Relaxed structures: ZrTeSe4

One point defect at a time was put into ZrTeSe4: Zr vacancy; Te vacancy. The perfect cell has 36 atoms. Its lattice was held, and the atoms relaxed.

A neutral Zr vacancy in ZrTeSe4 (C2/m), 36-atom cell, relaxed in r2SCAN+D3(BJ) (doubtful: the cell, or its vacuum, may be too small for this result):
{"group": "C2/m", "cell": {"a": 14.056, "b": 11.562, "c": 13.631, "beta": 119.43}, "sites": [["Se", "4i", 0.06, 0, 0.1651], ["Se", "4i", 0.1249, 0.5, 0.4788], ["Se", "4i", 0.1249, 0.5, 0.9901], ["Se", "4i", 0.1501, 0, 0.724], ["Se", "8j", 0.1167, 0.3174, 0.2227], ["Se", "8j", 0.1178, 0.1645, 0.4691], ["Se", "8j", 0.141, 0.3456, 0.7201], ["Se", "8j", 0.1776, 0.1913, 0.9966], ["Te", "4i", 0.004, 0.5, 0.7401], ["Te", "8j", 0.0292, 0.1629, 0.7669], ["Zr", "2c", 0, 0, 0.5], ["Zr", "4g", 0, 0.3422, 0], ["Zr", "4h", 0, 0.3252, 0.5]]}

A neutral Zr vacancy in ZrTeSe4 (C2/m), 36-atom cell, relaxed in rVV10 (doubtful: the cell, or its vacuum, may be too small for this result):
{"group": "C2/m", "cell": {"a": 14.019, "b": 11.752, "c": 13.88, "beta": 120.08}, "sites": [["Se", "4i", 0.066, 0, 0.1652], ["Se", "4i", 0.127, 0.5, 0.9891], ["Se", "4i", 0.1304, 0.5, 0.486], ["Se", "4i", 0.1517, 0, 0.726], ["Se", "8j", 0.1234, 0.1642, 0.4754], ["Se", "8j", 0.1255, 0.3181, 0.2241], ["Se", "8j", 0.1423, 0.3455, 0.7216], ["Se", "8j", 0.1753, 0.1902, 0.9967], ["Te", "4i", 0.0036, 0.5, 0.264], ["Te", "8j", 0.0252, 0.1631, 0.7655], ["Zr", "2c", 0, 0, 0.5], ["Zr", "4g", 0, 0.3438, 0], ["Zr", "4h", 0, 0.3236, 0.5]]}

A neutral Te vacancy in ZrTeSe4 (C2/m), 36-atom cell, relaxed in r2SCAN+D3(BJ) (doubtful: the cell, or its vacuum, may be too small for this result):
{"group": "C2/m", "cell": {"a": 14.056, "b": 11.562, "c": 13.631, "beta": 119.43}, "sites": [["Se", "4i", 0.0511, 0, 0.6584], ["Se", "4i", 0.125, 0.5, 0.4837], ["Se", "4i", 0.1313, 0.5, 0.9753], ["Se", "4i", 0.1397, 0, 0.2278], ["Se", "8j", 0.1156, 0.3273, 0.7328], ["Se", "8j", 0.1221, 0.1654, 0.9637], ["Se", "8j", 0.1348, 0.3385, 0.232], ["Se", "8j", 0.1767, 0.1858, 0.4871], ["Te", "2a", 0, 0, 0], ["Te", "4g", 0, 0.3318, 0], ["Te", "4h", 0, 0.3311, 0.5], ["Zr", "4i", 0.0019, 0.5, 0.2444], ["Zr", "8j", 0.0211, 0.1627, 0.262]]}

A neutral Te vacancy in ZrTeSe4 (C2/m), 36-atom cell, relaxed in rVV10 (doubtful: the cell, or its vacuum, may be too small for this result):
{"group": "C2/m", "cell": {"a": 14.019, "b": 11.752, "c": 13.88, "beta": 120.08}, "sites": [["Se", "4i", 0.0554, 0, 0.6601], ["Se", "4i", 0.1294, 0.5, 0.4821], ["Se", "4i", 0.1376, 0.5, 0.9783], ["Se", "4i", 0.1405, 0, 0.2308], ["Se", "8j", 0.1209, 0.3272, 0.7359], ["Se", "8j", 0.1282, 0.1653, 0.967], ["Se", "8j", 0.1365, 0.3382, 0.2354], ["Se", "8j", 0.176, 0.1814, 0.486], ["Te", "2a", 0, 0, 0], ["Te", "4g", 0, 0.3319, 0], ["Te", "4h", 0, 0.33, 0.5], ["Zr", "4i", 0.0006, 0.5, 0.7571], ["Zr", "8j", 0.0173, 0.1627, 0.2599]]}
